Rb2H4AsPO8 (C2)

This crystal was derived from KH2PO4 (Fdd2) by replacing K by Cs, then replacing 50% of the P by As in an ordered pattern, then replacing Cs by Rb.

How was it computed?
We optimised the atoms and lattice with plane-wave r2SCAN in VASP, keeping the symmetry. We then ran the hybrid HSE06 (VASP) on the result. For comparison we relaxed it with PBEsol (VASP).

Computing times, on virtual CPUs of a shared Intel Xeon server
Method | k-points | One run
r2SCAN (VASP) | 5×5×5 | 5.8 min on 4 CPUs
PBEsol (VASP) | 5×5×5 | 3.6 min on 2 CPUs
mBJ (VASP) | 5×5×5 | 11 min on 2 CPUs
TASK (VASP) | 5×5×5 | 7.4 min on 2 CPUs
HSE06 (VASP) | 3×3×3 | 7.8 min on 16 CPUs
One run is the wall time to compute the 16-atom cell from scratch, at fixed geometry with those k-points, plus any analysis of its bands, orbitals and charges, which differs between methods.

The formation energy's elemental references include orthorhombic P.

Where are the atoms?
Monoclinic, C2 (No. 5), with a = 10.866 Å, b = 7.361 Å, c = 7.723 Å, β = 134.6°
H 4c (0.3548, 0.875, 0.082), 4c (0.2164, 0.137, 0.573)
O 4c (0.1530, 0.372, 0.060), 4c (0.0819, 0.138, 0.440), 4c (0.0945, 0.637, 0.250), 4c (0.1427, 0.376, 0.725)
As 2a (0, 0.516, 0)
P 2b (0, 0.267, 1/2)
Rb 2a (0, 0.000, 0), 2b (0, 0.749, 1/2)

What does the calculation predict?
Method | Band gap (eV) | Formation energy (eV/atom) | Volume per atom (Å³) | Harmonic-mean electron mass (m_e)
r2SCAN | 5.11 | −1.744 | 13.73 | 0.585
HSE06 | 6.33 | n/a | n/a | n/a
PBEsol | 4.42 | −1.704 | 13.62 | 0.616

In r2SCAN the gap is indirect; the valence edge is mainly O p; the conduction edge is mainly O p, O s and As s.

What is known of its stability?
At 0 K, the machine-learned potential MACE-MPA-0 finds no imaginary vibration in a supercell of 64 atoms.